Relaxed structures: Ti3Al3C5

Biaxial strain was applied to Ti3Al3C5 in the (0001) plane. Positive strain is tensile. Indices refer to the conventional cell of the ordered crystal (P63/mmc). The atoms and the rest of the lattice relaxed, so that the only stress is the imposed one.

Ti3Al3C5 (P63/mmc), -1% biaxial strain in the (0001) plane, relaxed in r2SCAN (VASP):
{"group": "P6_3/mmc", "cell": {"a": 3.181, "c": 26.334}, "sites": [["Al", "2b", 0, 0, 0.25], ["Al", "4f", "1/3", "2/3", 0.1724], ["C", "2c", "1/3", "2/3", 0.25], ["C", "4e", 0, 0, 0.1449], ["C", "4f", "1/3", "2/3", 0.0475], ["Ti", "2a", 0, 0, 0], ["Ti", "4f", "1/3", "2/3", 0.5906]]}

Ti3Al3C5 (P63/mmc), -1% biaxial strain in the (0001) plane, relaxed in PBEsol (GPAW):
{"group": "P6_3/mmc", "cell": {"a": 3.175, "c": 26.214}, "sites": [["Al", "2b", 0, 0, 0.25], ["Al", "4f", "1/3", "2/3", 0.1717], ["C", "2c", "1/3", "2/3", 0.25], ["C", "4e", 0, 0, 0.1434], ["C", "4f", "1/3", "2/3", 0.047], ["Ti", "2a", 0, 0, 0], ["Ti", "4f", "1/3", "2/3", 0.5899]]}

Ti3Al3C5 (P63/mmc), +1% biaxial strain in the (0001) plane, relaxed in r2SCAN (VASP):
{"group": "P6_3/mmc", "cell": {"a": 3.245, "c": 26.076}, "sites": [["Al", "2b", 0, 0, 0.25], ["Al", "4f", "1/3", "2/3", 0.1723], ["C", "2c", "1/3", "2/3", 0.25], ["C", "4e", 0, 0, 0.1455], ["C", "4f", "1/3", "2/3", 0.0476], ["Ti", "2a", 0, 0, 0], ["Ti", "4f", "1/3", "2/3", 0.5905]]}

Ti3Al3C5 (P63/mmc), +1% biaxial strain in the (0001) plane, relaxed in PBEsol (GPAW):
{"group": "P6_3/mmc", "cell": {"a": 3.239, "c": 25.92}, "sites": [["Al", "2b", 0, 0, 0.25], ["Al", "4f", "1/3", "2/3", 0.1714], ["C", "2c", "1/3", "2/3", 0.25], ["C", "4e", 0, 0, 0.1439], ["C", "4f", "1/3", "2/3", 0.0471], ["Ti", "2a", 0, 0, 0], ["Ti", "4f", "1/3", "2/3", 0.5899]]}

Ti3Al3C5 (P63/mmc), +2% biaxial strain in the (0001) plane, relaxed in r2SCAN (VASP):
{"group": "P6_3/mmc", "cell": {"a": 3.277, "c": 25.947}, "sites": [["Al", "2b", 0, 0, 0.25], ["Al", "4f", "1/3", "2/3", 0.1722], ["C", "2c", "1/3", "2/3", 0.25], ["C", "4e", 0, 0, 0.1458], ["C", "4f", "1/3", "2/3", 0.0477], ["Ti", "2a", 0, 0, 0], ["Ti", "4f", "1/3", "2/3", 0.5905]]}

Ti3Al3C5 (P63/mmc), +2% biaxial strain in the (0001) plane, relaxed in PBEsol (GPAW):
{"group": "P6_3/mmc", "cell": {"a": 3.271, "c": 25.772}, "sites": [["Al", "2b", 0, 0, 0.25], ["Al", "4f", "1/3", "2/3", 0.1712], ["C", "2c", "1/3", "2/3", 0.25], ["C", "4e", 0, 0, 0.1442], ["C", "4f", "1/3", "2/3", 0.0472], ["Ti", "2a", 0, 0, 0], ["Ti", "4f", "1/3", "2/3", 0.5898]]}

Ti3Al3C5 (P63/mmc), +2% biaxial strain in the (0001) plane, other dimensions held, relaxed in r2SCAN (VASP):
{"group": "P6_3/mmc", "cell": {"a": 3.277, "c": 26.206}, "sites": [["Al", "2b", 0, 0, 0.25], ["Al", "4f", "1/3", "2/3", 0.1721], ["C", "2c", "1/3", "2/3", 0.25], ["C", "4e", 0, 0, 0.1455], ["C", "4f", "1/3", "2/3", 0.0476], ["Ti", "2a", 0, 0, 0], ["Ti", "4f", "1/3", "2/3", 0.5904]]}

Ti3Al3C5 (P63/mmc), +2% biaxial strain in the (0001) plane, other dimensions held, relaxed in PBEsol (GPAW):
{"group": "P6_3/mmc", "cell": {"a": 3.271, "c": 26.069}, "sites": [["Al", "2b", 0, 0, 0.25], ["Al", "4f", "1/3", "2/3", 0.1712], ["C", "2c", "1/3", "2/3", 0.25], ["C", "4e", 0, 0, 0.1439], ["C", "4f", "1/3", "2/3", 0.0471], ["Ti", "2a", 0, 0, 0], ["Ti", "4f", "1/3", "2/3", 0.5897]]}
